Relaxed structures: Cu3Al

Biaxial strain was applied to Cu3Al in the (10-10) plane. Positive strain is tensile. The atoms and the rest of the lattice relaxed, so that the only stress is the imposed one.

Cu3Al (P63/mmc), relaxed in PBEsol (VASP):
{"group": "P6_3/mmc", "cell": {"a": 5.149, "c": 4.179}, "sites": [["Al", "2c", "1/3", "2/3", 0.25], ["Cu", "6h", 0.1653, 0.3307, 0.75]]}

Cu3Al (P63/mmc), -0.75% biaxial strain in the (10-10) plane, relaxed in r2SCAN (VASP):
{"group": "Cmcm", "cell": {"a": 5.12, "b": 9.011, "c": 4.156}, "sites": [["Al", "4c", 0, 0.3319, 0.75], ["Cu", "4c", 0, 0.1667, 0.25], ["Cu", "8g", 0.2485, 0.0815, 0.75]]}

Cu3Al (P63/mmc), -0.75% biaxial strain in the (10-10) plane, relaxed in PBEsol (VASP):
{"group": "Cmcm", "cell": {"a": 5.11, "b": 8.988, "c": 4.148}, "sites": [["Al", "4c", 0, 0.3321, 0.75], ["Cu", "4c", 0, 0.1662, 0.25], ["Cu", "8g", 0.2482, 0.0816, 0.75]]}

Cu3Al (P63/mmc), -1.5% biaxial strain in the (10-10) plane, relaxed in r2SCAN (VASP):
{"group": "Cmcm", "cell": {"a": 5.081, "b": 9.068, "c": 4.125}, "sites": [["Al", "4c", 0, 0.331, 0.75], ["Cu", "4c", 0, 0.1674, 0.25], ["Cu", "8g", 0.2487, 0.0807, 0.75]]}

Cu3Al (P63/mmc), -1.5% biaxial strain in the (10-10) plane, relaxed in PBEsol (VASP):
{"group": "Cmcm", "cell": {"a": 5.072, "b": 9.049, "c": 4.117}, "sites": [["Al", "4c", 0, 0.3312, 0.75], ["Cu", "4c", 0, 0.1668, 0.25], ["Cu", "8g", 0.2484, 0.0808, 0.75]]}

Cu3Al (P63/mmc), -2.25% biaxial strain in the (10-10) plane, relaxed in r2SCAN (VASP):
{"group": "Cmcm", "cell": {"a": 5.043, "b": 9.128, "c": 4.093}, "sites": [["Al", "4c", 0, 0.3301, 0.75], ["Cu", "4c", 0, 0.1679, 0.25], ["Cu", "8g", 0.2488, 0.08, 0.75]]}

Cu3Al (P63/mmc), -2.25% biaxial strain in the (10-10) plane, relaxed in PBEsol (VASP):
{"group": "Cmcm", "cell": {"a": 5.033, "b": 9.111, "c": 4.085}, "sites": [["Al", "4c", 0, 0.3303, 0.75], ["Cu", "4c", 0, 0.1673, 0.25], ["Cu", "8g", 0.2486, 0.0801, 0.75]]}

Cu3Al (P63/mmc), -2.25% biaxial strain in the (10-10) plane, other dimensions held, relaxed in r2SCAN (VASP):
{"group": "Cmcm", "cell": {"a": 5.043, "b": 8.935, "c": 4.093}, "sites": [["Al", "4c", 0, 0.3313, 0.75], ["Cu", "4c", 0, 0.1671, 0.25], ["Cu", "8g", 0.2487, 0.081, 0.75]]}

Cu3Al (P63/mmc), -2.25% biaxial strain in the (10-10) plane, other dimensions held, relaxed in PBEsol (VASP):
{"group": "Cmcm", "cell": {"a": 5.033, "b": 8.918, "c": 4.085}, "sites": [["Al", "4c", 0, 0.3316, 0.75], ["Cu", "4c", 0, 0.1668, 0.25], ["Cu", "8g", 0.2483, 0.0811, 0.75]]}
